Computed properties of ScAl4Sb2P3 (P1)

This crystal was derived from GaAl4As5 (I-4; itself made from AlAs by substitution) by replacing Ga by Sc, then replacing As by P, then replacing 40% of the P by Sb in an ordered pattern.

How was it computed?
We optimised the atoms and lattice with plane-wave PBEsol in our DFT code. We then ran G0W0@r2SCAN (VASP) on the result.

Computing times, on virtual CPUs of a shared AMD EPYC server
Method | k-points | One run
PBEsol (our DFT code) | 6×6×6 | 2.2 min on 1 CPU
r2SCAN (our DFT code) | 6×6×6 | 1.9 min on 1 CPU
HISS (our DFT code) | 3×3×3 | 79 s on 1 CPU
HSE06 (our DFT code) | 3×3×3 | 74 s on 1 CPU
G0W0@r2SCAN (VASP) | 3×3×3 | not given
evGW0@r2SCAN (VASP) | 2×2×2 | not given
One run is the wall time to compute the 10-atom cell from scratch, at fixed geometry with those k-points, plus any analysis of its bands, orbitals and charges, which differs between methods.

The G0W0@r2SCAN k-mesh misses a band edge, which was reached by a step of 0.19 eV along the PBEsol bands. Spin-orbit coupling is left out of the properties listed below, though the crystal holds Sb. The formation energy's elemental references include orthorhombic P.

Where are the atoms?
The crystal is triclinic (P1). Its primitive cell in POSCAR format:
ScAl4Sb2P3
1.0
-4.5008 4.5156 2.8025
4.582 -4.6076 3.075
4.5035 4.6105 -2.9473
Al Sc P Sb
4 1 3 2
Direct
0.5815 0.6709 0.7216
0.3628 0.0693 0.8856
0.1406 0.4179 0.0642
0.9074 0.8139 0.296
0.7516 0.2883 0.5482
0.5019 0.4914 0.9872
0.923 0.7441 0.6109
0.6887 0.0735 0.8073
0.286 0.8795 0.1813
0.1064 0.3012 0.3976

What is known of its stability?
At 0 K, PBEsol finds no imaginary vibration at the zone centre. Its PBEsol energy of mixing from ScAl4P5 and ScAl4Sb5 in the I-4 structure is +27 meV/atom.

What does the calculation predict?
Property | PBEsol | G0W0@r2SCAN
Band gap (eV) | 1.16 | 2.01
Formation energy (eV/atom) | −0.398 | n/a
Volume per atom (Å³) | 24.36 | n/a
Mean static permittivity | 13.8 | n/a

In PBEsol the gap is indirect; the valence edge is mainly Sb p and P p. The self-consistent evGW0@r2SCAN in the program VASP gives a band gap of 1.94 eV. r2SCAN in our DFT code disagrees on the formation energy, giving −0.565 eV/atom.